Relaxed structures: MoB2

One point defect at a time was put into MoB2: B vacancy (site 2 of 3); B vacancy (site 3 of 3); Mo vacancy. The perfect cell has 48 atoms. Its lattice was held, and the atoms relaxed.

MoB2 (P63/mmc), relaxed in r2SCAN:
{"group": "P6_3/mmc", "cell": {"a": 3.013, "c": 13.925}, "sites": [["B", "2b", 0, 0, 0.25], ["B", "2c", "1/3", "2/3", 0.25], ["B", "4f", "1/3", "2/3", 0.0227], ["Mo", "4f", "1/3", "2/3", 0.6364]]}

A neutral B vacancy (site 2 of 3) in MoB2 (P63/mmc), 48-atom cell, relaxed in r2SCAN:
{"group": "P-6m2", "cell": {"a": 6.025, "c": 13.925}, "sites": [["B", "1b", 0, 0, 0.5], ["B", "1c", "1/3", "2/3", 0], ["B", "1f", "2/3", "1/3", 0.5], ["B", "2h", "1/3", "2/3", 0.2244], ["B", "2i", "2/3", "1/3", 0.2715], ["B", "3j", 0.3246, 0.1623, 0], ["B", "3j", 0.5007, 0.0014, 0], ["B", "3k", 0.0004, 0.5002, 0.5], ["B", "3k", 0.1669, 0.3337, 0.5], ["B", "6n", 0.1666, 0.3333, 0.2708], ["B", "6n", 0.3318, 0.1659, 0.2258], ["Mo", "2h", "1/3", "2/3", 0.3859], ["Mo", "2i", "2/3", "1/3", 0.112], ["Mo", "6n", 0.1647, 0.3294, 0.1118], ["Mo", "6n", 0.3329, 0.1665, 0.3863]]}

A neutral B vacancy (site 2 of 3) in MoB2 (P63/mmc), 48-atom cell, relaxed in PBEsol:
{"group": "P-6m2", "cell": {"a": 5.999, "c": 13.873}, "sites": [["B", "1b", 0, 0, 0.5], ["B", "1c", "1/3", "2/3", 0], ["B", "1f", "2/3", "1/3", 0.5], ["B", "2h", "1/3", "2/3", 0.2243], ["B", "2i", "2/3", "1/3", 0.2718], ["B", "3j", 0.3229, 0.1614, 0], ["B", "3j", 0.5008, 0.0016, 0], ["B", "3k", 0.0004, 0.5002, 0.5], ["B", "3k", 0.1668, 0.3337, 0.5], ["B", "6n", 0.1666, 0.3332, 0.2712], ["B", "6n", 0.3318, 0.1659, 0.2256], ["Mo", "2h", "1/3", "2/3", 0.386], ["Mo", "2i", "2/3", "1/3", 0.112], ["Mo", "6n", 0.1649, 0.3298, 0.1117], ["Mo", "6n", 0.333, 0.1665, 0.3864]]}

A neutral B vacancy (site 3 of 3) in MoB2 (P63/mmc), 48-atom cell, relaxed in r2SCAN:
{"group": "P-6m2", "cell": {"a": 6.025, "c": 13.925}, "sites": [["B", "1d", "1/3", "2/3", 0.5], ["B", "1e", "2/3", "1/3", 0], ["B", "1f", "2/3", "1/3", 0.5], ["B", "2g", 0, 0, 0.2251], ["B", "2h", "1/3", "2/3", 0.2718], ["B", "3j", 0.0021, 0.5011, 0], ["B", "3j", 0.1601, 0.3202, 0], ["B", "3k", 0.1667, 0.3334, 0.5], ["B", "3k", 0.3331, 0.1665, 0.5], ["B", "6n", 0.3326, 0.1663, 0.2712], ["B", "6n", 0.5001, 0.0001, 0.2262], ["Mo", "2g", 0, 0, 0.3862], ["Mo", "2h", "1/3", "2/3", 0.1127], ["Mo", "6n", 0.0003, 0.5001, 0.3862], ["Mo", "6n", 0.3305, 0.1653, 0.1116]]}

A neutral B vacancy (site 3 of 3) in MoB2 (P63/mmc), 48-atom cell, relaxed in PBEsol:
{"group": "P-6m2", "cell": {"a": 5.999, "c": 13.873}, "sites": [["B", "1d", "1/3", "2/3", 0.5], ["B", "1e", "2/3", "1/3", 0], ["B", "1f", "2/3", "1/3", 0.5], ["B", "2g", 0, 0, 0.225], ["B", "2h", "1/3", "2/3", 0.2721], ["B", "3j", 0.0023, 0.5012, 0], ["B", "3j", 0.1593, 0.3186, 0], ["B", "3k", 0.1667, 0.3334, 0.5], ["B", "3k", 0.3331, 0.1665, 0.5], ["B", "6n", 0.3326, 0.1663, 0.2717], ["B", "6n", 0.5001, 0.0001, 0.226], ["Mo", "2g", 0, 0, 0.3863], ["Mo", "2h", "1/3", "2/3", 0.1126], ["Mo", "6n", 0.0002, 0.5001, 0.3863], ["Mo", "6n", 0.3306, 0.1653, 0.1117]]}

A neutral Mo vacancy in MoB2 (P63/mmc), 48-atom cell, relaxed in r2SCAN:
{"group": "P3m1", "cell": {"a": 6.025, "c": 13.925}, "sites": [["B", "1a", 0, 0, 0.521], ["B", "1a", 0, 0, 0.7484], ["B", "1a", 0, 0, 0.9815], ["B", "1b", "1/3", "2/3", 0.2495], ["B", "1b", "1/3", "2/3", 0.7508], ["B", "1c", "2/3", "1/3", 0.026], ["B", "1c", "2/3", "1/3", 0.2512], ["B", "1c", "2/3", "1/3", 0.4778], ["B", "3d", 0.0004, 0.5002, 0.7515], ["B", "3d", 0.1645, 0.3289, 0.2463], ["B", "3d", 0.1669, 0.3338, 0.0215], ["B", "3d", 0.1671, 0.3342, 0.4762], ["B", "3d", 0.3259, 0.163, 0.2447], ["B", "3d", 0.333, 0.1665, 0.7503], ["B", "3d", 0.5001, 0.0001, 0.5222], ["B", "3d", 0.5003, 0.0005, 0.9799], ["Mo", "1a", 0, 0, 0.3592], ["Mo", "1c", "2/3", "1/3", 0.6371], ["Mo", "1c", "2/3", "1/3", 0.8655], ["Mo", "3d", 0.0046, 0.5023, 0.3635], ["Mo", "3d", 0.1641, 0.3282, 0.8653], ["Mo", "3d", 0.1672, 0.3345, 0.6367], ["Mo", "3d", 0.5009, 0.0018, 0.1403]]}

A neutral Mo vacancy in MoB2 (P63/mmc), 48-atom cell, relaxed in PBEsol:
{"group": "P3m1", "cell": {"a": 5.999, "c": 13.873}, "sites": [["B", "1a", 0, 0, 0.5214], ["B", "1a", 0, 0, 0.7487], ["B", "1a", 0, 0, 0.9807], ["B", "1b", "1/3", "2/3", 0.2496], ["B", "1b", "1/3", "2/3", 0.7508], ["B", "1c", "2/3", "1/3", 0.026], ["B", "1c", "2/3", "1/3", 0.2508], ["B", "1c", "2/3", "1/3", 0.4773], ["B", "3d", 0.0004, 0.5002, 0.7514], ["B", "3d", 0.1646, 0.3292, 0.2465], ["B", "3d", 0.1666, 0.3331, 0.0224], ["B", "3d", 0.167, 0.334, 0.476], ["B", "3d", 0.3264, 0.1632, 0.245], ["B", "3d", 0.333, 0.1665, 0.7504], ["B", "3d", 0.5001, 0.0002, 0.5225], ["B", "3d", 0.5001, 0.0002, 0.9795], ["Mo", "1a", 0, 0, 0.3595], ["Mo", "1c", "2/3", "1/3", 0.637], ["Mo", "1c", "2/3", "1/3", 0.8652], ["Mo", "3d", 0.0039, 0.5019, 0.3632], ["Mo", "3d", 0.1644, 0.3288, 0.8652], ["Mo", "3d", 0.1671, 0.3342, 0.6368], ["Mo", "3d", 0.5007, 0.0014, 0.14]]}
